Computed properties of Pb2Ge2PAs3 (C2)

This crystal was built from Cd2Ge2PAs3 (C2) by replacing Cd by Pb.

The geometry is from PBEsol (420 eV cutoff) under symmetry constraints. Values from the machine-learned potential PET-OMAD-S, r2SCAN and the hybrid HSE06 follow a separate relaxation.

Computing times, on virtual CPUs of a shared AMD EPYC server
Method | k-points | One run
PBEsol | 8×8×8 | 2.6 min on 1 CPU
r2SCAN | 8×8×8 | 69 s on 2 CPUs
HSE06 | 8×8×8 | 86 s on 16 CPUs
PET-OMAD-S | n/a | under 1 s on 1 CPU
One run is the wall time to compute the 8-atom cell from scratch, at fixed geometry with those k-points, plus any analysis of its bands, orbitals and charges, which differs between methods.

The cell's proportions changed by 65% as it relaxed. A machine-learned potential finds that this structure, once disturbed, distorts and gains at least 60 meV per atom. The formation energy's elemental references include orthorhombic P. The density of states is a broadened average over interpolated bands, and can be 20% or more from the value at the Fermi level itself.

Property | Method and value
Formation energy (eV/atom) | PBEsol gives 0.112, PET-OMAD-S gives 0.119, r2SCAN gives 0.052, HSE06 gives 0.087
Volume per atom (Å³) | PBEsol gives 24.69, PET-OMAD-S gives 25.37, r2SCAN gives 25.84, HSE06 gives 25.70
Density of states at E_F (states/eV per atom) | PBEsol gives 0.13
Highest phonon at Γ (cm⁻¹) | PBEsol gives 358, PET-OMAD-S gives 355, r2SCAN gives 364

It has no band gap in PBEsol.

At 0 K, r2SCAN finds it unstable against strain. In PBEsol it is unstable against its elements.

The crystal is monoclinic (C2). Its primitive cell in extended XYZ format, in Å:
8
Lattice="5.0951 -3.5117 -1.1259 5.0951 3.5117 -1.1259 -3.1312 0 6.2119" pbc="T T T"
P 3.529 1.372 1.98
Ge 5.161 0.108 0.928
Ge 1.898 0.108 3.032
As 5.095 -1.212 -1.126
As 5.479 -1.64 2.585
As 1.58 -1.64 1.375
Pb -1.483 -0.062 5.072
Pb 8.542 -0.062 -1.112